Crystal record: NbW2ZrSe8 (P3m1)

NbW2ZrSe8 was derived from NbW2ReSe8 (P3m1; itself made from WSe2 by substitution) by replacing Re by Zr.

We optimised the atoms and lattice with plane-wave PBE+D3(BJ) in VASP, keeping the symmetry. We then ran r2SCAN (VASP) on the result.

Computing times, on virtual CPUs of a shared server
Method | k-points | One run
PBE+D3(BJ) (VASP) | 10×10×1 | 3.4 min on 1 CPU
r2SCAN (VASP) | 10×10×1 | 35 min on 1 CPU
One run is the wall time to compute the 12-atom cell from scratch, at fixed geometry with those k-points, plus any analysis of its bands, orbitals and charges, which differs between methods.

The density of states is a broadened average over interpolated bands, and can be 20% or more from the value at the Fermi level itself.

data_NbW2ZrSe8
_symmetry_space_group_name_H-M 'P3m1'
_symmetry_Int_Tables_number 156
_cell_length_a 3.404
_cell_length_b 3.404
_cell_length_c 25.408
_cell_angle_alpha 90
_cell_angle_beta 90
_cell_angle_gamma 120
loop_
_atom_site_label
_atom_site_fract_x
_atom_site_fract_y
_atom_site_fract_z
Se1 0 0 0.4394
Se2 0.3333 0.6667 0.1894
Se3 0 0 0.3065
Se4 0.3333 0.6667 0.0603
Se5 0 0 0.9415
Se6 0.3333 0.6667 0.6949
Se7 0 0 0.8124
Se8 0.3333 0.6667 0.5557
Nb1 0.3333 0.6667 0.3731
W1 0 0 0.1248
W2 0.3333 0.6667 0.877
Zr1 0 0 0.6251

Method | Formation energy (eV/atom) | Volume per atom (Å³) | Density of states within 0.4 eV of E_F (states/eV per atom)
PBE+D3(BJ) | −0.738 | 21.24 | 0.34
r2SCAN | n/a | n/a | 0.29

It has no band gap in PBE+D3(BJ), and the states at the Fermi level are mainly Nb d and Se p.